Relaxed structures: NiAl

In NiAl, one Ni atom in 16 was replaced by Mg, Cd or In. All runs used one cell of 32 atoms, in which the atoms and the lattice relaxed.

NiAl (Pm-3m), relaxed in BEEF-vdW (VASP):
{"group": "Pm-3m", "cell": {"a": 2.898}, "sites": [["Al", "1b", 0.5, 0.5, 0.5], ["Ni", "1a", 0, 0, 0]]}

Mg substituting for Ni in NiAl (Pm-3m), 1 in 16, relaxed in r2SCAN (our DFT code):
{"group": "Fm-3m", "cell": {"a": 11.546}, "sites": [["Al", "32f", 0.124, 0.124, 0.376], ["Al", "32f", 0.1308, 0.1308, 0.1308], ["Mg", "4a", 0, 0, 0], ["Ni", "4b", 0, 0, 0.5], ["Ni", "8c", 0.25, 0.25, 0.25], ["Ni", "24d", 0, 0.25, 0.25], ["Ni", "24e", 0, 0, 0.2467]]}

Mg substituting for Ni in NiAl (Pm-3m), 1 in 16, relaxed in PBEsol (our DFT code):
{"group": "Fm-3m", "cell": {"a": 11.542}, "sites": [["Al", "32f", 0.1239, 0.1239, 0.3761], ["Al", "32f", 0.1309, 0.1309, 0.1309], ["Mg", "4a", 0, 0, 0], ["Ni", "4b", 0, 0, 0.5], ["Ni", "8c", 0.25, 0.25, 0.25], ["Ni", "24d", 0, 0.25, 0.25], ["Ni", "24e", 0, 0, 0.2465]]}

Mg substituting for Ni in NiAl (Pm-3m), 1 in 16, relaxed in BEEF-vdW (VASP):
{"group": "Fm-3m", "cell": {"a": 11.687}, "sites": [["Al", "32f", 0.1239, 0.1239, 0.3761], ["Al", "32f", 0.1309, 0.1309, 0.1309], ["Mg", "4a", 0, 0, 0], ["Ni", "4b", 0, 0, 0.5], ["Ni", "8c", 0.25, 0.25, 0.25], ["Ni", "24d", 0, 0.25, 0.25], ["Ni", "24e", 0, 0, 0.246]]}

Mg substituting for Ni in NiAl (Pm-3m), 1 in 16, relaxed in HSE06 (our DFT code):
{"group": "Fm-3m", "cell": {"a": 11.557}, "sites": [["Al", "32f", 0.1238, 0.1238, 0.3762], ["Al", "32f", 0.1313, 0.1313, 0.1313], ["Mg", "4a", 0, 0, 0], ["Ni", "4b", 0, 0, 0.5], ["Ni", "8c", 0.25, 0.25, 0.25], ["Ni", "24d", 0, 0.25, 0.25], ["Ni", "24e", 0, 0, 0.246]]}

Mg substituting for Ni in NiAl (Pm-3m), 1 in 16, relaxed in HISS (our DFT code):
{"group": "Fm-3m", "cell": {"a": 11.51}, "sites": [["Al", "32f", 0.1238, 0.1238, 0.3762], ["Al", "32f", 0.1313, 0.1313, 0.1313], ["Mg", "4a", 0, 0, 0], ["Ni", "4b", 0, 0, 0.5], ["Ni", "8c", 0.25, 0.25, 0.25], ["Ni", "24d", 0, 0.25, 0.25], ["Ni", "24e", 0, 0, 0.2462]]}

Cd substituting for Ni in NiAl (Pm-3m), 1 in 16, relaxed in r2SCAN (our DFT code):
{"group": "Fm-3m", "cell": {"a": 11.567}, "sites": [["Al", "32f", 0.124, 0.124, 0.376], ["Al", "32f", 0.1314, 0.1314, 0.1314], ["Cd", "4a", 0, 0, 0], ["Ni", "4b", 0, 0, 0.5], ["Ni", "8c", 0.25, 0.25, 0.25], ["Ni", "24d", 0, 0.25, 0.25], ["Ni", "24e", 0, 0, 0.2494]]}

Cd substituting for Ni in NiAl (Pm-3m), 1 in 16, relaxed in PBEsol (our DFT code):
{"group": "Fm-3m", "cell": {"a": 11.56}, "sites": [["Al", "32f", 0.1239, 0.1239, 0.3761], ["Al", "32f", 0.1313, 0.1313, 0.1313], ["Cd", "4a", 0, 0, 0], ["Ni", "4b", 0, 0, 0.5], ["Ni", "8c", 0.25, 0.25, 0.25], ["Ni", "24d", 0, 0.25, 0.25], ["Ni", "24e", 0, 0, 0.2492]]}

Cd substituting for Ni in NiAl (Pm-3m), 1 in 16, relaxed in BEEF-vdW (VASP):
{"group": "Fm-3m", "cell": {"a": 11.712}, "sites": [["Al", "32f", 0.1239, 0.1239, 0.3761], ["Al", "32f", 0.1317, 0.1317, 0.1317], ["Cd", "4a", 0, 0, 0], ["Ni", "4b", 0, 0, 0.5], ["Ni", "8c", 0.25, 0.25, 0.25], ["Ni", "24d", 0, 0.25, 0.25], ["Ni", "24e", 0, 0, 0.2491]]}

Cd substituting for Ni in NiAl (Pm-3m), 1 in 16, relaxed in HSE06 (our DFT code):
{"group": "Fm-3m", "cell": {"a": 11.578}, "sites": [["Al", "32f", 0.1238, 0.1238, 0.3762], ["Al", "32f", 0.1319, 0.1319, 0.1319], ["Cd", "4a", 0, 0, 0], ["Ni", "4b", 0, 0, 0.5], ["Ni", "8c", 0.25, 0.25, 0.25], ["Ni", "24d", 0, 0.25, 0.25], ["Ni", "24e", 0, 0, 0.2488]]}

Cd substituting for Ni in NiAl (Pm-3m), 1 in 16, relaxed in HISS (our DFT code):
{"group": "Fm-3m", "cell": {"a": 11.531}, "sites": [["Al", "32f", 0.1237, 0.1237, 0.3763], ["Al", "32f", 0.1319, 0.1319, 0.1319], ["Cd", "4a", 0, 0, 0], ["Ni", "4b", 0, 0, 0.5], ["Ni", "8c", 0.25, 0.25, 0.25], ["Ni", "24d", 0, 0.25, 0.25], ["Ni", "24e", 0, 0, 0.2486]]}

In substituting for Ni in NiAl (Pm-3m), 1 in 16, relaxed in r2SCAN (our DFT code):
{"group": "Fm-3m", "cell": {"a": 11.589}, "sites": [["Al", "32f", 0.1237, 0.1237, 0.3763], ["Al", "32f", 0.1328, 0.1328, 0.1328], ["In", "4a", 0, 0, 0], ["Ni", "4b", 0, 0, 0.5], ["Ni", "8c", 0.25, 0.25, 0.25], ["Ni", "24d", 0, 0.25, 0.25], ["Ni", "24e", 0, 0, 0.2481]]}

In substituting for Ni in NiAl (Pm-3m), 1 in 16, relaxed in PBEsol (our DFT code):
{"group": "Fm-3m", "cell": {"a": 11.583}, "sites": [["Al", "32f", 0.1236, 0.1236, 0.3764], ["Al", "32f", 0.1327, 0.1327, 0.1327], ["In", "4a", 0, 0, 0], ["Ni", "4b", 0, 0, 0.5], ["Ni", "8c", 0.25, 0.25, 0.25], ["Ni", "24d", 0, 0.25, 0.25], ["Ni", "24e", 0, 0, 0.248]]}

In substituting for Ni in NiAl (Pm-3m), 1 in 16, relaxed in BEEF-vdW (VASP):
{"group": "Fm-3m", "cell": {"a": 11.733}, "sites": [["Al", "32f", 0.1236, 0.1236, 0.3764], ["Al", "32f", 0.1329, 0.1329, 0.1329], ["In", "4a", 0, 0, 0], ["Ni", "4b", 0, 0, 0.5], ["Ni", "8c", 0.25, 0.25, 0.25], ["Ni", "24d", 0, 0.25, 0.25], ["Ni", "24e", 0, 0, 0.2477]]}

In substituting for Ni in NiAl (Pm-3m), 1 in 16, relaxed in HSE06 (our DFT code):
{"group": "Fm-3m", "cell": {"a": 11.598}, "sites": [["Al", "32f", 0.1235, 0.1235, 0.3765], ["Al", "32f", 0.1332, 0.1332, 0.1332], ["In", "4a", 0, 0, 0], ["Ni", "4b", 0, 0, 0.5], ["Ni", "8c", 0.25, 0.25, 0.25], ["Ni", "24d", 0, 0.25, 0.25], ["Ni", "24e", 0, 0, 0.2474]]}

In substituting for Ni in NiAl (Pm-3m), 1 in 16, relaxed in HISS (our DFT code):
{"group": "Fm-3m", "cell": {"a": 11.55}, "sites": [["Al", "32f", 0.1234, 0.1234, 0.3766], ["Al", "32f", 0.1332, 0.1332, 0.1332], ["In", "4a", 0, 0, 0], ["Ni", "4b", 0, 0, 0.5], ["Ni", "8c", 0.25, 0.25, 0.25], ["Ni", "24d", 0, 0.25, 0.25], ["Ni", "24e", 0, 0, 0.2473]]}
